Zr5W2 (R-3m)

Zr5W2 was built from Ta5W2 (R-3m) by replacing Ta by V, then replacing V by Zr.

How was it computed?
Structure relaxed by r2SCAN in our DFT code. Relaxed separately: the hybrid HSE06 (our DFT code) and PBEsol (our DFT code).

Computing times, on virtual CPUs of a shared Intel Xeon server
Method | k-points | One run
r2SCAN (our DFT code) | 10×10×10 | 2.6 min on 1 CPU
PBEsol (our DFT code) | 10×10×10 | 98 s on 1 CPU
OFR2 (VASP) | 10×10×10 | not given
r2SCAN+D3(BJ)-ATM+SOC (our DFT code) | 10×10×10 | 3 min on 2 CPUs
HSE06 (our DFT code) | 8×8×8 | 81 s on 8 CPUs
HISS (our DFT code) | 8×8×8 | 91 s on 8 CPUs
One run is the wall time to compute the 7-atom cell from scratch, at fixed geometry with those k-points, plus any analysis of its bands, orbitals and charges, which differs between methods.

HSE06 tends to make a metal's bands too wide and its moments too large, so a GGA is often nearer to measurement. The density of states is a broadened average over interpolated bands, and can be 20% or more from the value at the Fermi level itself.

Where are the atoms?
The crystal is trigonal (R-3m). Its primitive cell in extended XYZ format, in Å:
7
Lattice="4.9572 0 0 -2.4786 -4.293 0 0 2.862 -6.8116" pbc="T T T"
Zr 0 0 0
Zr 2.479 -1.431 -3.553
Zr 0 0 -3.258
Zr 2.479 1.431 -4.992
Zr 0 -2.862 -1.82
W 2.479 -1.431 -0.837
W 0 0 -5.974

What is known of its stability?
At 0 K, PBEsol finds no imaginary vibration at the zone centre. In r2SCAN it is unstable against its elements.

What does the calculation predict?
Formation energy (eV/atom): r2SCAN gives 0.180, HSE06 gives 0.223, PBEsol gives 0.144
Volume per atom (Å³): r2SCAN gives 20.71, HSE06 gives 20.77, PBEsol gives 19.86
Bulk modulus (GPa): r2SCAN gives 115, PBEsol gives 118
Density of states at E_F (states/eV per atom): r2SCAN gives 1.16, HSE06 gives 0.85, PBEsol gives 1.40
Shear modulus (GPa): r2SCAN gives 40, PBEsol gives 36
Debye temperature from elasticity (K): r2SCAN gives 251, PBEsol gives 236

It has no band gap in r2SCAN, and the states at the Fermi level are mainly Zr d and W d. It has none in HSE06 or HISS either.